NbW2ReSe8 (Pmm2)

This crystal was built from NbW2ReS8 (Pmm2; itself made from WS2 by substitution) by replacing S by Se.

rev-vdW-DF2: plane-wave DFT (Quantum ESPRESSO), gave the structure
HSEsol: hybrid DFT (VASP), at the rev-vdW-DF2 geometry
LAK: meta-GGA DFT (VASP), at the rev-vdW-DF2 geometry

Computing times, on virtual CPUs of a shared server
Method | k-points | One run
rev-vdW-DF2 (Quantum ESPRESSO) | 8×2×4 | 4.8 min on 8 CPUs
LAK (VASP) | 8×2×4 | not given
HSEsol (VASP) | 4×1×3 | not given
One run is the wall time to compute the 12-atom cell from scratch, at fixed geometry with those k-points, plus any analysis of its bands, orbitals and charges, which differs between methods.

The HSEsol k-mesh misses a band edge, which was reached by a step of 0.19 eV along the rev-vdW-DF2 bands. Spin-orbit coupling is left out of the properties listed below, though the crystal holds Re and W.

data_NbW2ReSe8
_symmetry_space_group_name_H-M 'Pmm2'
_symmetry_Int_Tables_number 25
_cell_length_a 3.314
_cell_length_b 13.12
_cell_length_c 5.738
_cell_angle_alpha 90
_cell_angle_beta 90
_cell_angle_gamma 90
loop_
_atom_site_label
_atom_site_fract_x
_atom_site_fract_y
_atom_site_fract_z
Se1 0 0.369 0.3389
Se2 0.5 0.1281 0.1682
Se3 0.5 0.3731 0.8255
Se4 0 0.1281 0.6685
Nb1 0.5 0.5 0.1665
W1 0 0 0.3351
W2 0.5 0 0.8348
Re1 0 0.5 0.6614

Nb has 6 Se at 2.57 to 2.58 Å; Re has 6 Se at 2.53 Å; W has 6 Se at 2.55 Å.

Property | Method and value
Band gap (eV) | rev-vdW-DF2 gives 0.69, HSEsol gives 1.18, LAK gives 0.87
Formation energy (eV/atom) | rev-vdW-DF2 gives −0.617
Volume per atom (Å³) | rev-vdW-DF2 gives 20.79

In rev-vdW-DF2 the gap is indirect; the conduction edge is mainly Re d and Se p. The tight-binding model GFN1-xTB disagrees on the volume per atom, giving 18.21 Å³.